Relaxed structures from a DFT study of interstitial Ru in C (Fd-3m)

They can include metastable forms and reference structures, such as a clean host or a free molecule. Learned potentials proposed many of the starting structures, and made any amorphous part.

A periodic cell (C128Ru, charge -3, net moment 1 μB), relaxed in DD-RSH-CAM:
129
Lattice="7.1195 -7.1195 0 7.1195 0 7.1195 0 -7.1195 7.1195" pbc="T T T"
C 6.666 -5.767 1.337
C 4.88 -3.994 1.338
C 3.097 -2.223 1.337
C 1.317 -0.445 1.331
C 7.54 -8.458 2.212
C 5.764 -6.635 2.241
C 3.988 -4.878 2.232
C 2.206 -3.111 2.226
C 6.661 -7.566 3.104
C 4.889 -5.79 3.105
C 8.45 -5.786 3.103
C 3.106 -3.993 3.126
C 6.67 -4.019 3.098
C 1.321 -2.218 3.113
C 4.883 -2.231 3.126
C 3.105 -0.446 3.117
C 5.783 -4.957 3.942
C 7.552 -10.235 4.002
C 5.767 -8.462 3.992
C 9.341 -8.459 4.011
C 3.985 -6.669 4.015
C 7.559 -6.692 3.99
C 2.208 -4.892 4.006
C 4.02 -3.119 4.026
C 4.931 -4.108 4.809
C 6.663 -9.342 4.888
C 4.88 -7.574 4.889
C 8.448 -7.564 4.893
C 3.101 -5.814 4.88
C 6.682 -5.822 4.872
C 10.218 -5.768 4.885
C 1.313 -3.989 4.88
C 8.455 -4.021 4.882
C 6.669 -2.282 4.884
C 3.134 -2.212 4.932
C 4.854 -0.385 4.884
C 5.948 -3.373 5.613
C 3.989 -4.955 5.737
C 7.548 -12.006 5.783
C 9.33 -10.253 5.768
C 5.769 -10.228 5.78
C 3.985 -8.46 5.78
C 7.555 -8.46 5.783
C 11.041 -8.259 5.78
C 2.195 -6.689 5.785
C 5.775 -6.697 5.775
C 9.312 -6.637 5.788
C 7.612 -4.964 5.767
C 3.016 -4.157 6.542
C 5.123 -2.904 6.522
C 6.755 -4.116 6.62
C 6.665 -11.112 6.675
C 4.879 -9.343 6.672
C 8.452 -9.336 6.683
C 3.096 -7.575 6.673
C 6.663 -7.574 6.673
C 10.159 -7.462 6.671
C 1.304 -5.801 6.679
C 4.891 -5.813 6.666
C 8.451 -5.793 6.666
C 11.993 -5.753 6.678
C 10.215 -3.994 6.671
C 8.429 -2.23 6.67
C 6.667 -0.383 6.695
C 11.89 -8.803 6.757
C 9.319 -12.048 7.533
C 7.529 -3.122 7.529
C 7.552 -13.776 7.557
C 5.771 -11.995 7.565
C 3.986 -10.229 7.564
C 7.559 -10.227 7.565
C 2.2 -8.459 7.561
C 5.768 -8.461 7.565
C 9.261 -8.365 7.587
C 12.879 -8.25 7.62
C 3.992 -6.69 7.56
C 7.537 -6.672 7.569
C 11.087 -6.611 7.579
C 5.827 -4.974 7.567
C 9.32 -4.879 7.563
Ru 10.97 -10.197 7.769
C 8.457 -11.116 8.443
C 3.109 -5.801 8.446
C 6.681 -5.823 8.45
C 8.43 -3.993 8.449
C 6.617 -2.216 8.411
C 6.659 -9.346 8.459
C 4.879 -7.576 8.457
C 8.388 -7.518 8.451
C 11.998 -7.458 8.51
C 10.207 -5.747 8.465
C 5.042 -4.211 8.56
C 9.937 -9.023 8.71
C 9.335 -13.804 9.336
C 7.56 -12.006 9.329
C 12.912 -10.262 9.341
C 5.771 -10.234 9.347
C 3.99 -8.46 9.35
C 7.548 -4.895 9.343
C 11.143 -12.058 9.351
C 9.293 -10.197 9.372
C 7.526 -8.452 9.36
C 11.079 -8.364 9.4
C 5.768 -6.694 9.358
C 9.313 -6.648 9.354
C 10.232 -11.116 10.211
C 11.989 -9.342 10.214
C 8.434 -5.774 10.24
C 6.678 -3.993 10.243
C 8.401 -9.359 10.27
C 6.643 -7.578 10.256
C 10.217 -7.52 10.28
C 4.875 -5.811 10.255
C 11.118 -13.779 11.12
C 9.344 -12.006 11.109
C 12.887 -12.009 11.122
C 7.543 -10.237 11.124
C 11.104 -10.227 11.108
C 9.308 -8.451 11.142
C 7.536 -6.673 11.133
C 5.746 -8.472 11.155
C 11.996 -11.111 12.006
C 10.213 -9.346 12.011
C 8.417 -7.576 12.029
C 6.656 -5.765 12.016
C 12.884 -13.754 12.903
C 11.105 -11.995 12.899
C 9.323 -10.234 12.897
C 7.515 -8.472 12.924

A periodic cell (C128Ru), relaxed in DD-RSH-CAM:
129
Lattice="7.1195 -7.1195 0 7.1195 0 7.1195 0 -7.1195 7.1195" pbc="T T T"
C 6.662 -5.763 1.334
C 4.876 -3.993 1.335
C 3.095 -2.223 1.334
C 1.32 -0.443 1.33
C 7.547 -8.453 2.216
C 5.764 -6.631 2.244
C 3.984 -4.877 2.228
C 2.205 -3.109 2.225
C 6.658 -7.561 3.105
C 4.88 -5.785 3.105
C 8.448 -5.781 3.099
C 3.096 -3.995 3.119
C 6.664 -4.01 3.097
C 1.322 -2.22 3.114
C 4.877 -2.228 3.118
C 3.105 -0.444 3.114
C 7.557 -10.233 4.01
C 5.766 -8.456 3.992
C 9.337 -8.454 4.006
C 3.981 -6.671 4.008
C 7.557 -6.686 3.989
C 2.205 -4.891 4.007
C 5.774 -4.944 3.953
C 4.002 -3.12 4.008
C 4.893 -4.112 4.805
C 6.659 -9.341 4.887
C 4.877 -7.572 4.886
C 8.443 -7.561 4.889
C 3.093 -5.814 4.88
C 6.674 -5.813 4.874
C 10.22 -5.764 4.882
C 1.313 -3.991 4.885
C 8.455 -4.009 4.877
C 6.666 -2.259 4.874
C 3.116 -2.21 4.916
C 4.864 -0.393 4.883
C 5.915 -3.361 5.595
C 3.978 -4.956 5.745
C 7.547 -12.003 5.786
C 5.767 -10.227 5.78
C 9.318 -10.24 5.771
C 3.985 -8.458 5.779
C 7.545 -8.454 5.777
C 11.051 -8.28 5.766
C 2.196 -6.688 5.786
C 5.772 -6.695 5.772
C 9.309 -6.635 5.776
C 7.601 -4.943 5.763
C 5.101 -2.927 6.534
C 3.018 -4.124 6.553
C 6.748 -4.119 6.649
C 6.659 -11.111 6.672
C 4.877 -9.342 6.671
C 8.431 -9.33 6.676
C 3.096 -7.574 6.671
C 6.66 -7.571 6.67
C 10.158 -7.467 6.669
C 1.308 -5.793 6.677
C 4.891 -5.819 6.668
C 8.448 -5.786 6.666
C 11.992 -5.753 6.677
C 10.215 -3.993 6.671
C 8.431 -2.229 6.671
C 6.667 -0.393 6.692
C 11.875 -8.823 6.792
C 9.316 -12.039 7.544
C 7.54 -3.123 7.542
C 7.554 -13.774 7.563
C 5.767 -11.994 7.563
C 3.984 -10.227 7.562
C 7.545 -10.222 7.559
C 2.203 -8.458 7.561
C 5.766 -8.458 7.562
C 9.241 -8.354 7.572
C 12.89 -8.274 7.645
C 3.992 -6.693 7.559
C 7.544 -6.675 7.564
C 11.086 -6.613 7.578
C 5.849 -4.999 7.573
C 9.321 -4.878 7.562
Ru 11.072 -10.244 7.817
C 8.437 -11.108 8.44
C 3.113 -5.804 8.446
C 6.643 -2.215 8.443
C 6.654 -9.34 8.455
C 4.88 -7.576 8.456
C 8.386 -7.511 8.451
C 11.991 -7.461 8.517
C 6.698 -5.838 8.455
C 10.205 -5.748 8.463
C 8.433 -3.998 8.454
C 9.962 -9.068 8.604
C 5.107 -4.252 8.596
C 9.334 -13.799 9.337
C 7.556 -12.003 9.329
C 5.767 -10.23 9.341
C 3.986 -8.459 9.345
C 7.557 -4.901 9.349
C 11.152 -12.08 9.369
C 12.938 -10.267 9.372
C 9.277 -10.188 9.361
C 7.526 -8.444 9.352
C 11.078 -8.372 9.384
C 5.772 -6.698 9.356
C 9.312 -6.647 9.352
C 10.239 -11.11 10.216
C 11.989 -9.346 10.226
C 8.436 -5.776 10.243
C 8.409 -9.34 10.258
C 6.647 -7.574 10.251
C 10.205 -7.526 10.271
C 4.884 -5.814 10.262
C 6.692 -4.002 10.261
C 11.115 -13.783 11.12
C 9.339 -12.003 11.099
C 12.893 -12.011 11.133
C 7.552 -10.233 11.112
C 11.107 -10.227 11.116
C 5.749 -8.464 11.141
C 9.311 -8.447 11.139
C 7.538 -6.673 11.134
C 11.999 -11.114 12.011
C 10.214 -9.341 12.011
C 8.419 -7.571 12.027
C 6.66 -5.77 12.021
C 12.886 -13.76 12.906
C 11.104 -11.995 12.898
C 9.326 -10.231 12.897
C 7.521 -8.467 12.921

A periodic cell (C128Ru, charge -2), relaxed in DD-RSH-CAM:
129
Lattice="7.1195 -7.1195 0 7.1195 0 7.1195 0 -7.1195 7.1195" pbc="T T T"
C 6.665 -5.763 1.336
C 4.878 -3.992 1.336
C 3.095 -2.223 1.334
C 1.316 -0.446 1.331
C 7.546 -8.452 2.219
C 5.765 -6.624 2.25
C 3.985 -4.876 2.231
C 2.205 -3.111 2.224
C 6.664 -7.562 3.104
C 4.886 -5.78 3.111
C 8.451 -5.783 3.098
C 3.1 -3.992 3.123
C 6.667 -4.013 3.099
C 1.321 -2.217 3.112
C 4.879 -2.229 3.122
C 3.105 -0.446 3.114
C 7.551 -10.234 3.999
C 5.768 -8.459 3.988
C 9.34 -8.46 4.008
C 3.983 -6.665 4.014
C 7.559 -6.689 3.987
C 2.205 -4.892 4.004
C 5.776 -4.94 3.955
C 4.009 -3.121 4.017
C 4.91 -4.098 4.814
C 6.661 -9.34 4.884
C 4.88 -7.572 4.885
C 8.448 -7.564 4.89
C 3.098 -5.811 4.88
C 6.683 -5.818 4.871
C 10.222 -5.768 4.881
C 1.309 -3.991 4.877
C 8.458 -4.021 4.877
C 6.66 -2.282 4.886
C 3.122 -2.217 4.921
C 4.857 -0.404 4.89
C 5.922 -3.374 5.627
C 3.988 -4.952 5.738
C 7.544 -12.006 5.781
C 9.321 -10.251 5.762
C 5.768 -10.227 5.777
C 3.985 -8.459 5.778
C 7.551 -8.457 5.777
C 11.046 -8.3 5.781
C 2.193 -6.689 5.784
C 5.775 -6.697 5.771
C 9.317 -6.642 5.783
C 7.62 -4.971 5.757
C 3.022 -4.142 6.536
C 6.764 -4.125 6.614
C 6.661 -11.111 6.671
C 4.878 -9.343 6.669
C 8.442 -9.333 6.677
C 3.095 -7.575 6.671
C 6.662 -7.572 6.668
C 10.16 -7.473 6.67
C 1.302 -5.799 6.676
C 4.894 -5.816 6.663
C 8.457 -5.796 6.662
C 11.991 -5.753 6.676
C 10.215 -3.994 6.669
C 5.278 -2.908 6.69
C 8.429 -2.233 6.671
C 6.653 -0.389 6.698
C 11.866 -8.842 6.801
C 9.315 -12.05 7.53
C 7.538 -3.126 7.528
C 7.548 -13.777 7.56
C 5.768 -11.994 7.564
C 3.985 -10.228 7.561
C 7.552 -10.223 7.558
C 2.2 -8.46 7.56
C 5.768 -8.459 7.561
C 9.251 -8.358 7.58
C 12.862 -8.24 7.643
C 3.994 -6.691 7.554
C 7.539 -6.671 7.564
C 11.085 -6.611 7.581
C 5.843 -4.987 7.562
C 9.322 -4.88 7.561
Ru 10.963 -10.217 7.795
C 8.447 -11.108 8.438
C 8.384 -7.512 8.447
C 3.112 -5.805 8.441
C 6.688 -5.828 8.448
C 8.436 -3.994 8.447
C 6.615 -2.22 8.401
C 6.655 -9.342 8.455
C 4.88 -7.576 8.454
C 11.992 -7.442 8.524
C 10.205 -5.746 8.462
C 5.062 -4.211 8.538
C 9.946 -9.025 8.68
C 9.334 -13.801 9.333
C 7.56 -12.002 9.328
C 12.92 -10.263 9.338
C 5.769 -10.232 9.344
C 3.988 -8.46 9.346
C 7.553 -4.896 9.342
C 11.15 -12.071 9.354
C 9.276 -10.185 9.377
C 7.524 -8.446 9.354
C 11.078 -8.36 9.401
C 5.772 -6.695 9.354
C 9.312 -6.646 9.352
C 10.237 -11.112 10.209
C 11.991 -9.341 10.215
C 8.433 -5.774 10.239
C 6.68 -3.994 10.241
C 8.402 -9.347 10.265
C 6.643 -7.577 10.253
C 10.214 -7.516 10.281
C 4.88 -5.809 10.252
C 11.116 -13.785 11.12
C 9.345 -12.005 11.099
C 12.89 -12.008 11.122
C 7.543 -10.237 11.12
C 11.108 -10.225 11.108
C 9.309 -8.446 11.143
C 7.536 -6.674 11.133
C 5.748 -8.473 11.151
C 11.998 -11.112 12.004
C 10.214 -9.343 12.01
C 8.412 -7.575 12.031
C 6.653 -5.769 12.016
C 12.881 -13.761 12.905
C 11.105 -11.995 12.896
C 9.324 -10.234 12.895
C 7.508 -8.476 12.927

A periodic cell (C128Ru, net moment 2 μB), relaxed in HSE06:
129
Lattice="7.1195 -7.1195 0 7.1195 0 7.1195 0 -7.1195 7.1195" pbc="T T T"
C 6.675 -5.731 1.26
C 4.894 -4.018 1.335
C 3.118 -2.243 1.336
C 1.402 -0.459 1.263
C 5.667 -6.504 2.045
C 0.628 -1.469 2.051
C 3.987 -4.891 2.233
C 2.244 -3.148 2.234
Ru 6.495 -7.756 3.059
C 4.88 -5.768 3.103
C 3.119 -4.018 3.118
C 6.702 -4.027 3.108
C 1.368 -2.257 3.106
C 4.895 -2.242 3.12
C 3.108 -0.436 3.109
C 7.739 -6.494 3.307
C 7.556 -10.249 4.017
C 9.321 -8.451 4.019
C 4.007 -6.698 4.015
C 2.227 -4.908 4.01
C 5.803 -4.933 4.017
C 4.005 -3.13 4.009
C 5.582 -8.68 4.307
C 7.424 -6.833 4.508
C 3.123 -5.797 4.896
C 10.211 -5.816 4.88
C 1.34 -4.015 4.897
C 4.906 -4.021 4.894
C 8.439 -4.046 4.879
C 3.115 -2.23 4.894
C 6.678 -2.243 4.891
C 4.893 -0.459 4.891
C 6.656 -9.424 4.994
C 4.835 -7.6 4.993
C 8.451 -7.659 5.071
C 6.593 -5.81 5.073
C 7.564 -12.026 5.78
C 5.777 -10.299 5.834
C 9.346 -10.243 5.788
C 3.957 -8.48 5.833
C 11.123 -8.465 5.784
C 2.229 -6.689 5.779
C 9.343 -6.707 5.83
C 4.012 -4.908 5.788
C 7.548 -4.913 5.83
C 5.789 -3.131 5.784
C 7.562 -8.536 5.891
C 5.718 -6.695 5.892
C 6.67 -11.145 6.679
C 4.882 -9.375 6.705
C 8.457 -9.379 6.716
C 3.112 -7.584 6.679
C 6.657 -7.6 6.741
C 10.236 -7.577 6.684
C 1.347 -5.789 6.656
C 4.876 -5.799 6.718
C 8.452 -5.805 6.707
C 12.005 -5.796 6.657
C 3.131 -4.006 6.661
C 6.678 -4.02 6.685
C 10.225 -4.031 6.677
C 8.459 -2.251 6.657
C 4.904 -2.233 6.668
C 6.683 -0.453 6.658
C 7.574 -13.798 7.535
C 5.784 -12.005 7.526
C 9.365 -12.008 7.533
C 2.248 -8.473 7.527
C 12.914 -8.457 7.543
C 11.099 -6.685 7.54
C 7.569 -3.155 7.541
C 3.996 -10.258 7.575
C 7.568 -10.24 7.56
C 11.137 -10.237 7.566
C 5.77 -8.484 7.603
C 9.35 -8.47 7.583
C 4.014 -6.686 7.561
C 7.559 -6.696 7.598
C 5.783 -4.905 7.584
C 9.338 -4.916 7.579
C 8.473 -11.078 8.397
C 11.991 -7.541 8.403
C 3.176 -5.784 8.399
C 6.708 -2.263 8.407
C 6.675 -9.366 8.471
C 10.253 -9.345 8.462
C 4.89 -7.581 8.472
C 8.459 -7.582 8.474
C 6.674 -5.798 8.475
C 10.23 -5.797 8.46
C 4.911 -4.004 8.462
C 8.458 -4.026 8.461
C 9.441 -13.769 9.233
C 7.605 -11.929 9.232
C 11.143 -12.018 9.335
C 9.357 -10.23 9.334
C 5.784 -10.257 9.354
C 12.92 -10.245 9.358
C 3.996 -8.47 9.355
C 7.564 -8.473 9.357
C 11.13 -8.453 9.357
C 5.781 -6.691 9.357
C 9.345 -6.689 9.356
C 7.565 -4.909 9.357
C 8.627 -12.747 9.976
C 10.247 -11.13 10.23
C 8.461 -9.359 10.237
C 6.676 -7.581 10.242
C 10.24 -7.577 10.245
C 4.897 -5.796 10.237
C 8.458 -5.798 10.243
C 6.679 -4.018 10.246
C 11.984 -9.393 10.279
C 11.117 -13.808 11.121
C 9.358 -12.015 11.08
C 12.9 -12.032 11.129
C 7.566 -10.256 11.121
C 11.098 -10.276 11.131
C 5.782 -8.472 11.126
C 9.343 -8.473 11.129
C 7.565 -6.69 11.127
C 12.003 -11.158 12.025
C 10.218 -9.373 12.025
C 8.459 -7.58 12.012
C 6.676 -5.798 12.012
C 12.901 -13.807 12.894
C 11.102 -12.043 12.896
C 9.33 -10.272 12.896
C 7.567 -8.473 12.894

A periodic cell (C128Ru, net moment 2 μB), relaxed in DD-RSH-CAM:
129
Lattice="7.1195 -7.1195 0 7.1195 0 7.1195 0 -7.1195 7.1195" pbc="T T T"
C 6.675 -5.732 1.261
C 4.894 -4.018 1.335
C 3.118 -2.243 1.336
C 1.401 -0.459 1.263
C 5.669 -6.505 2.048
C 0.627 -1.467 2.053
C 3.987 -4.891 2.233
C 2.243 -3.148 2.234
Ru 6.497 -7.755 3.06
C 4.88 -5.768 3.103
C 3.119 -4.018 3.118
C 6.702 -4.026 3.108
C 1.367 -2.257 3.106
C 4.895 -2.242 3.12
C 3.109 -0.435 3.109
C 7.74 -6.492 3.309
C 7.556 -10.249 4.017
C 9.32 -8.451 4.018
C 4.007 -6.698 4.015
C 2.227 -4.908 4.01
C 5.803 -4.934 4.017
C 4.005 -3.13 4.009
C 5.583 -8.679 4.306
C 7.425 -6.831 4.507
C 3.123 -5.798 4.896
C 10.211 -5.816 4.88
C 1.339 -4.015 4.897
C 4.907 -4.022 4.894
C 8.439 -4.046 4.879
C 3.115 -2.23 4.894
C 6.678 -2.243 4.891
C 4.893 -0.459 4.891
C 6.655 -9.424 4.994
C 4.835 -7.601 4.992
C 8.449 -7.658 5.071
C 6.593 -5.811 5.073
C 7.564 -12.026 5.78
C 5.777 -10.298 5.834
C 9.346 -10.243 5.788
C 3.957 -8.48 5.832
C 11.123 -8.465 5.784
C 2.228 -6.69 5.779
C 9.342 -6.707 5.831
C 4.012 -4.908 5.788
C 7.548 -4.913 5.831
C 5.789 -3.131 5.784
C 7.562 -8.536 5.891
C 5.718 -6.695 5.891
C 6.669 -11.145 6.679
C 4.883 -9.374 6.705
C 8.456 -9.379 6.715
C 3.112 -7.584 6.679
C 6.657 -7.6 6.741
C 10.236 -7.576 6.684
C 1.347 -5.79 6.656
C 4.876 -5.8 6.717
C 8.452 -5.805 6.707
C 12.005 -5.796 6.657
C 3.131 -4.006 6.661
C 6.678 -4.02 6.685
C 10.225 -4.031 6.677
C 8.459 -2.251 6.657
C 4.904 -2.233 6.668
C 6.683 -0.453 6.658
C 7.573 -13.799 7.535
C 5.784 -12.005 7.526
C 9.365 -12.008 7.533
C 2.248 -8.472 7.527
C 12.914 -8.457 7.543
C 11.1 -6.686 7.541
C 7.569 -3.154 7.542
C 3.996 -10.258 7.575
C 7.568 -10.24 7.56
C 11.137 -10.237 7.566
C 5.771 -8.483 7.603
C 9.349 -8.47 7.583
C 4.014 -6.685 7.561
C 7.558 -6.696 7.598
C 5.783 -4.906 7.584
C 9.338 -4.916 7.579
C 8.472 -11.078 8.397
C 11.992 -7.541 8.404
C 3.176 -5.784 8.399
C 6.708 -2.263 8.408
C 6.676 -9.366 8.471
C 10.253 -9.344 8.462
C 4.89 -7.581 8.472
C 8.459 -7.582 8.474
C 6.674 -5.798 8.475
C 10.23 -5.798 8.46
C 4.911 -4.005 8.462
C 8.458 -4.026 8.461
C 9.441 -13.769 9.233
C 7.605 -11.929 9.231
C 11.143 -12.018 9.335
C 9.356 -10.23 9.334
C 5.784 -10.257 9.354
C 12.92 -10.245 9.358
C 3.996 -8.47 9.355
C 7.564 -8.473 9.357
C 11.13 -8.453 9.357
C 5.781 -6.691 9.357
C 9.345 -6.689 9.356
C 7.565 -4.91 9.357
C 8.627 -12.747 9.975
C 10.247 -11.13 10.23
C 8.461 -9.359 10.237
C 6.676 -7.581 10.242
C 10.24 -7.577 10.245
C 4.897 -5.796 10.237
C 8.459 -5.798 10.243
C 6.679 -4.018 10.246
C 11.985 -9.393 10.279
C 11.117 -13.808 11.121
C 9.358 -12.015 11.079
C 12.9 -12.032 11.129
C 7.566 -10.256 11.121
C 11.098 -10.276 11.131
C 5.782 -8.472 11.126
C 9.343 -8.473 11.129
C 7.564 -6.69 11.127
C 12.004 -11.158 12.025
C 10.218 -9.373 12.024
C 8.459 -7.58 12.012
C 6.676 -5.798 12.012
C 12.9 -13.808 12.894
C 11.102 -12.043 12.896
C 9.33 -10.272 12.895
C 7.566 -8.473 12.894
